Relaxed structures: Mo2SSe3

A uniaxial stress strained Mo2SSe3 along [0001]. Positive strain is tensile. The atoms and the rest of the lattice relaxed, so that the only stress is the imposed one.

Mo2SSe3 (P3m1), +1.2% uniaxial strain along [0001], relaxed in PBE+D3(BJ) (GPAW):
{"group": "P3m1", "cell": {"a": 3.24, "c": 25.387}, "sites": [["Mo", "1b", "1/3", "2/3", 0.1242], ["Mo", "1b", "1/3", "2/3", 0.6235], ["Mo", "1c", "2/3", "1/3", 0.3782], ["Mo", "1c", "2/3", "1/3", 0.8694], ["S", "1b", "1/3", "2/3", 0.8094], ["S", "1c", "2/3", "1/3", 0.5635], ["Se", "1b", "1/3", "2/3", 0.3117], ["Se", "1b", "1/3", "2/3", 0.4448], ["Se", "1b", "1/3", "2/3", 0.9364], ["Se", "1c", "2/3", "1/3", 0.0577], ["Se", "1c", "2/3", "1/3", 0.1908], ["Se", "1c", "2/3", "1/3", 0.6905]]}

Mo2SSe3 (P3m1), +2.4% uniaxial strain along [0001], relaxed in PBE+D3(BJ) (GPAW):
{"group": "P3m1", "cell": {"a": 3.239, "c": 25.688}, "sites": [["Mo", "1b", "1/3", "2/3", 0.1242], ["Mo", "1b", "1/3", "2/3", 0.6234], ["Mo", "1c", "2/3", "1/3", 0.3782], ["Mo", "1c", "2/3", "1/3", 0.8694], ["S", "1b", "1/3", "2/3", 0.8101], ["S", "1c", "2/3", "1/3", 0.564], ["Se", "1b", "1/3", "2/3", 0.3124], ["Se", "1b", "1/3", "2/3", 0.4441], ["Se", "1b", "1/3", "2/3", 0.9358], ["Se", "1c", "2/3", "1/3", 0.0584], ["Se", "1c", "2/3", "1/3", 0.1901], ["Se", "1c", "2/3", "1/3", 0.6898]]}

Mo2SSe3 (P3m1), +3.6% uniaxial strain along [0001], relaxed in PBE+D3(BJ) (GPAW):
{"group": "P3m1", "cell": {"a": 3.238, "c": 25.989}, "sites": [["Mo", "1b", "1/3", "2/3", 0.1242], ["Mo", "1b", "1/3", "2/3", 0.6234], ["Mo", "1c", "2/3", "1/3", 0.3782], ["Mo", "1c", "2/3", "1/3", 0.8695], ["S", "1b", "1/3", "2/3", 0.8107], ["S", "1c", "2/3", "1/3", 0.5647], ["Se", "1b", "1/3", "2/3", 0.3131], ["Se", "1b", "1/3", "2/3", 0.4434], ["Se", "1b", "1/3", "2/3", 0.9351], ["Se", "1c", "2/3", "1/3", 0.0592], ["Se", "1c", "2/3", "1/3", 0.1895], ["Se", "1c", "2/3", "1/3", 0.689]]}

Mo2SSe3 (P3m1), +3.6% uniaxial strain along [0001], other dimensions held, relaxed in PBE+D3(BJ) (GPAW):
{"group": "P3m1", "cell": {"a": 3.241, "c": 25.989}, "sites": [["Mo", "1b", "1/3", "2/3", 0.1242], ["Mo", "1b", "1/3", "2/3", 0.6234], ["Mo", "1c", "2/3", "1/3", 0.3782], ["Mo", "1c", "2/3", "1/3", 0.8695], ["S", "1b", "1/3", "2/3", 0.8107], ["S", "1c", "2/3", "1/3", 0.5647], ["Se", "1b", "1/3", "2/3", 0.3132], ["Se", "1b", "1/3", "2/3", 0.4434], ["Se", "1b", "1/3", "2/3", 0.935], ["Se", "1c", "2/3", "1/3", 0.0592], ["Se", "1c", "2/3", "1/3", 0.1894], ["Se", "1c", "2/3", "1/3", 0.689]]}
